Relaxed structures: Ta2NbAsP2

In Ta2NbAsP2, every Nb atom was replaced by Zr, Mo or Hf. Each began in the structure of Ta2NbAsP2, and the atoms and the lattice relaxed within its symmetry.

Ta2NbAsP2 (Amm2), relaxed in r2SCAN+SOC:
{"group": "Amm2", "cell": {"a": 3.359, "b": 10.07, "c": 5.809}, "sites": [["As", "2b", 0.5, 0, 0.0009], ["Nb", "2a", 0, 0, 0.6561], ["P", "4e", 0.5, 0.1672, 0.4994], ["Ta", "4d", 0, 0.1722, 0.172]]}

Ta2ZrAsP2 (Amm2), relaxed in PBEsol:
{"group": "Amm2", "cell": {"a": 3.383, "b": 10.25, "c": 5.848}, "sites": [["As", "2b", 0.5, 0, 0.0123], ["P", "4e", 0.5, 0.1721, 0.4948], ["Ta", "4d", 0, 0.1727, 0.1703], ["Zr", "2a", 0, 0, 0.6576]]}

Ta2ZrAsP2 (Amm2), relaxed in r2SCAN+SOC:
{"group": "Amm2", "cell": {"a": 3.388, "b": 10.363, "c": 5.917}, "sites": [["As", "2b", 0.5, 0, 0.0131], ["P", "4e", 0.5, 0.1725, 0.4942], ["Ta", "4d", 0, 0.1728, 0.1703], ["Zr", "2a", 0, 0, 0.6579]]}

Ta2MoAsP2 (Amm2), relaxed in PBEsol:
{"group": "Amm2", "cell": {"a": 3.298, "b": 9.894, "c": 5.717}, "sites": [["As", "2b", 0.5, 0, 0.0053], ["Mo", "2a", 0, 0, 0.346], ["P", "4e", 0.5, 0.1644, 0.4978], ["Ta", "4d", 0, 0.173, 0.8266]]}

Ta2MoAsP2 (Amm2), relaxed in r2SCAN+SOC:
{"group": "Amm2", "cell": {"a": 3.297, "b": 10.002, "c": 5.773}, "sites": [["As", "2b", 0.5, 0, 0.9952], ["Mo", "2a", 0, 0, 0.6538], ["P", "4e", 0.5, 0.1647, 0.5021], ["Ta", "4d", 0, 0.1732, 0.1734]]}

Ta2HfAsP2 (Amm2), relaxed in PBEsol:
{"group": "Amm2", "cell": {"a": 3.377, "b": 10.187, "c": 5.832}, "sites": [["As", "2b", 0.5, 0, 0.0093], ["Hf", "2a", 0, 0, 0.6571], ["P", "4e", 0.5, 0.1709, 0.496], ["Ta", "4d", 0, 0.1725, 0.1708]]}

Ta2HfAsP2 (Amm2), relaxed in r2SCAN+SOC:
{"group": "Amm2", "cell": {"a": 3.379, "b": 10.291, "c": 5.892}, "sites": [["As", "2b", 0.5, 0, 0.0096], ["Hf", "2a", 0, 0, 0.6573], ["P", "4e", 0.5, 0.1709, 0.4958], ["Ta", "4d", 0, 0.1726, 0.1707]]}

Ta2HfAsP2 (Amm2), held on the lattice of Ta2NbAsP2, relaxed in r2SCAN:
{"group": "Amm2", "cell": {"a": 3.359, "b": 10.074, "c": 5.811}, "sites": [["As", "2b", 0.5, 0, 0.0085], ["Hf", "2a", 0, 0, 0.6579], ["P", "4e", 0.5, 0.1708, 0.4958], ["Ta", "4d", 0, 0.1721, 0.1711]]}

Ta2HfAsP2 (Amm2), held on the lattice of Ta2NbAsP2, relaxed in PBEsol:
{"group": "Amm2", "cell": {"a": 3.359, "b": 9.957, "c": 5.746}, "sites": [["As", "2b", 0.5, 0, 0.0078], ["Hf", "2a", 0, 0, 0.6577], ["P", "4e", 0.5, 0.1706, 0.496], ["Ta", "4d", 0, 0.1721, 0.1712]]}

Ta2HfAsP2 (Amm2), held on the lattice of Ta2NbAsP2, relaxed in r2SCAN+SOC:
{"group": "Amm2", "cell": {"a": 3.359, "b": 10.07, "c": 5.809}, "sites": [["As", "2b", 0.5, 0, 0.0084], ["Hf", "2a", 0, 0, 0.6578], ["P", "4e", 0.5, 0.1707, 0.4958], ["Ta", "4d", 0, 0.1722, 0.1711]]}
